Relaxed structures: TaNb4N5

The amount of Zr in TaNb4N5 was varied, by putting it in place of one Nb atom (site 1 of 4) in cells of 20 and 10 atoms. In each cell the atoms and the lattice relaxed.

TaNb4N5 (Amm2), relaxed in PBE (SIESTA):
{"group": "Amm2", "cell": {"a": 2.89, "b": 2.963, "c": 25.664}, "sites": [["N", "2a", 0, 0, 0.1333], ["N", "2a", 0, 0, 0.3342], ["N", "2a", 0, 0, 0.5333], ["N", "2a", 0, 0, 0.7334], ["N", "2a", 0, 0, 0.9325], ["Nb", "2b", 0.5, 0, 0.0666], ["Nb", "2b", 0.5, 0, 0.2665], ["Nb", "2b", 0.5, 0, 0.4666], ["Nb", "2b", 0.5, 0, 0.6667], ["Ta", "2b", 0.5, 0, 0.8669]]}

Zr substituting for Nb (site 1 of 4) in TaNb4N5 (Amm2), 12.5% Zr, relaxed in PBEsol (VASP):
20
Lattice="2.8618 2.9469 -0.0001 -2.8618 2.9469 -0.0001 0 -1.4738 12.7704" pbc="T T T"
Nb -1.431 1.473 0.852
Zr 1.431 1.473 0.862
N 0 0 1.767
N 0 2.947 1.767
Ta -1.431 2.948 3.424
Ta 1.431 2.946 3.424
N 0.004 1.473 4.266
N -0.004 4.42 4.266
Nb -1.431 1.473 5.97
Nb 1.431 1.473 5.971
N 0 0 6.809
N 0 2.947 6.809
Nb -1.431 2.946 8.501
Nb 1.431 2.947 8.501
N 0 1.473 9.342
N 0 4.42 9.342
Nb -1.431 1.462 11.036
Nb 1.431 1.484 11.036
N -0.032 -0.001 11.879
N 0.032 2.946 11.879

Zr substituting for Nb (site 1 of 4) in TaNb4N5 (Amm2), 12.5% Zr, relaxed in PBE (SIESTA):
20
Lattice="2.8935 2.9796 -0.0001 -2.8935 2.9796 -0.0001 0 -1.4902 12.9048" pbc="T T T"
Nb -1.447 1.49 0.863
Zr 1.447 1.49 0.874
N 0 0 1.789
N 0 2.98 1.789
Ta -1.447 2.98 3.459
Ta 1.447 2.979 3.459
N 0.004 1.49 4.304
N -0.004 4.469 4.304
Nb -1.447 1.49 6.031
Nb 1.447 1.49 6.031
N 0 0 6.879
N 0 2.98 6.879
Nb -1.447 2.979 8.59
Nb 1.447 2.979 8.59
N 0 1.489 9.44
N 0 4.469 9.44
Nb -1.447 1.477 11.154
Nb 1.447 1.501 11.154
N -0.031 -0.001 12.008
N 0.031 2.979 12.007

Zr substituting for Nb (site 1 of 4) in TaNb4N5 (Amm2), 25% Zr, relaxed in PBEsol (VASP):
10
Lattice="-2.8632 0 0 0 2.9638 0 0 -1.4819 -12.8428" pbc="T T T"
Zr -1.432 0 -11.967
N 0 1.482 -11.024
Ta -1.432 1.482 -9.372
N 0 0 -8.53
Nb -1.432 0 -6.832
N 0 1.482 -5.998
Nb -1.432 1.482 -4.305
N 0 0 -3.47
Nb -1.432 0 -1.779
N 0 1.482 -0.936

Zr substituting for Nb (site 1 of 4) in TaNb4N5 (Amm2), 25% Zr, relaxed in PBE (SIESTA):
10
Lattice="-2.895 0 0 0 2.995 0 0 -1.4975 -12.9858" pbc="T T T"
Zr -1.447 0 -12.098
N 0 1.498 -11.145
Ta -1.447 1.498 -9.478
N 0 0 -8.63
Nb -1.447 0 -6.91
N 0 1.498 -6.065
Nb -1.447 1.498 -4.355
N 0 0 -3.509
Nb -1.447 0 -1.799
N 0 1.498 -0.94
